Relaxed structures: NaBa4Bi3O

A uniaxial stress strained NaBa4Bi3O along [001]. Positive strain is tensile. Indices refer to the conventional cell of the ordered crystal (I4/mcm). The atoms and the rest of the lattice relaxed, so that the only stress is the imposed one.

NaBa4Bi3O (I4/mcm), +1% uniaxial strain along [001], relaxed in PBEsol (VASP):
{"group": "I4/mcm", "cell": {"a": 8.682, "c": 17.121}, "sites": [["Ba", "16l", 0.159, 0.341, 0.1543], ["Bi", "4a", 0, 0, 0.25], ["Bi", "8h", 0.1254, 0.3746, 0.5], ["Na", "4c", 0, 0, 0], ["O", "4b", 0, 0.5, 0.25]]}

NaBa4Bi3O (I4/mcm), +2% uniaxial strain along [001], relaxed in PBEsol (VASP):
{"group": "I4/mcm", "cell": {"a": 8.656, "c": 17.291}, "sites": [["Ba", "16l", 0.1588, 0.3412, 0.1543], ["Bi", "4a", 0, 0, 0.25], ["Bi", "8h", 0.1257, 0.3743, 0.5], ["Na", "4c", 0, 0, 0], ["O", "4b", 0, 0.5, 0.25]]}

NaBa4Bi3O (I4/mcm), +3% uniaxial strain along [001], relaxed in PBEsol (VASP):
{"group": "I4/mcm", "cell": {"a": 8.631, "c": 17.46}, "sites": [["Ba", "16l", 0.1586, 0.3414, 0.1544], ["Bi", "4a", 0, 0, 0.25], ["Bi", "8h", 0.1261, 0.3739, 0.5], ["Na", "4c", 0, 0, 0], ["O", "4b", 0, 0.5, 0.25]]}

NaBa4Bi3O (I4/mcm), +3% uniaxial strain along [001], other dimensions held, relaxed in PBEsol (VASP):
{"group": "I4/mcm", "cell": {"a": 8.709, "c": 17.46}, "sites": [["Ba", "16l", 0.1577, 0.3423, 0.1545], ["Bi", "4a", 0, 0, 0.25], ["Bi", "8h", 0.1253, 0.3747, 0.5], ["Na", "4c", 0, 0, 0], ["O", "4b", 0, 0.5, 0.25]]}
